Crystal record: PbSi7C8 (R3m)

This crystal was built from SnSi7C8 (R3m; itself made from SiC by substitution) by replacing Sn by Pb.

Method
We optimised the atoms and lattice with plane-wave PBEsol in VASP, keeping the symmetry. We then ran rSCAN (VASP) on the result. For comparison we relaxed it with the machine-learned potential PET-OMAD-S.

Computing times, on virtual CPUs of a shared server
Method | k-points | One run
PBEsol (VASP) | 9×9×9 | 2.5 min on 4 CPUs
rSCAN (VASP) | 9×9×9 | 16 min on 4 CPUs
PET-OMAD-S | n/a | under 1 s on 1 CPU
One run is the wall time to compute the 16-atom cell from scratch, at fixed geometry with those k-points, plus any analysis of its bands, orbitals and charges, which differs between methods.

Spin-orbit coupling is left out of the properties listed below, though the crystal holds Pb. The formation energy's elemental references include diamond-cubic C.

Structure
The crystal is trigonal (R3m). Its primitive cell in POSCAR format:
PbSi7C8
1.0
0 2.7307 1.5766
0 -2.7307 1.5766
20.8061 0.9102 -1.5766
C Si Pb
8 7 1
Direct
0.037 0.074 0.1109
0.5303 0.0607 0.591
0.9038 0.8076 0.7114
0.2773 0.5546 0.8319
0.1569 0.3138 0.4707
0.6498 0.2996 0.9494
0.7432 0.4863 0.2295
0.4499 0.8999 0.3498
0.1266 0.2532 0.3797
0.6205 0.241 0.8615
0.4197 0.8394 0.2591
0.5001 0.0002 0.5003
0.7129 0.4257 0.1386
0.247 0.4941 0.7411
0.8736 0.7471 0.6207
0.0004 0.0008 0.0012

Properties
Method | Band gap (eV) | Formation energy (eV/atom) | Volume per atom (Å³) | Bulk modulus (GPa)
PBEsol | 0.00 | 0.062 | 11.20 | n/a
PET-OMAD-S | n/a | 0.060 | 11.20 | 194
rSCAN | 0.19 | n/a | n/a | n/a

It has no band gap in PBEsol. The tight-binding model GFN1-xTB disagrees on the band gap, giving 1.46 eV.

Stability
At 0 K, PET-OMAD-S finds no imaginary vibration in a supercell of 64 atoms. In PBEsol it is unstable against its elements.